Computed properties of PtNi2Si6 (I4/mmm)

This crystal was modelled from CoNi2Si6 (I4/mmm; itself made from NiSi2 by substitution) by replacing Co by Pt.

The geometry is from r2SCAN (VASP, 450 eV cutoff) under symmetry constraints. Values from PBEsol (VASP) and the machine-learned potential MACE-MPA-0 follow a separate relaxation.

Computing times, on virtual CPUs of a shared Intel Xeon server
Method | k-points | One run
r2SCAN (VASP) | 8×8×8 | not given
r2SCAN (GPAW) | 8×8×8 | 13 min on 8 CPUs
PBEsol (VASP) | 8×8×8 | not given
MS2 (VASP) | 8×8×8 | not given
MACE-MPA-0 | n/a | under 1 s on 1 CPU
One run is the wall time to compute the 9-atom cell from scratch, at fixed geometry with those k-points, plus any analysis of its bands, orbitals and charges, which differs between methods.

The properties listed below are for a state with no moment on Ni. The density of states is a broadened average over interpolated bands, and can be 20% or more from the value at the Fermi level itself.

Property | r2SCAN | PBEsol | MACE-MPA-0
Formation energy (eV/atom) | −0.355 | −0.452 | −0.353
Volume per atom (Å³) | 13.99 | 14.02 | 14.46
Bulk modulus (GPa) | n/a | n/a | 149
Density of states at E_F (states/eV per atom) | 0.26 | 0.31 | n/a

It has no band gap in r2SCAN, and the states at the Fermi level are mainly Ni d and Si s.

At 0 K, MACE-MPA-0 finds a vibration that is very soft or unstable.

The crystal is tetragonal (I4/mmm). Its primitive cell in JSON:
{"lattice_angstrom": [[0.0, -3.8807, 0.0], [-3.8807, 0.0, 0.0], [-1.9404, -1.9404, -8.3629]], "species": ["Si", "Si", "Si", "Si", "Si", "Si", "Pt", "Ni", "Ni"], "fractional": [[0.9076, 0.4076, 0.1848], [0.75, 0.25, 0.5], [0.25, 0.75, 0.5], [0.0924, 0.5924, 0.8152], [0.5924, 0.0924, 0.8152], [0.4076, 0.9076, 0.1848], [0.0, 0.0, 0.0], [0.3284, 0.3284, 0.3432], [0.6716, 0.6716, 0.6568]]}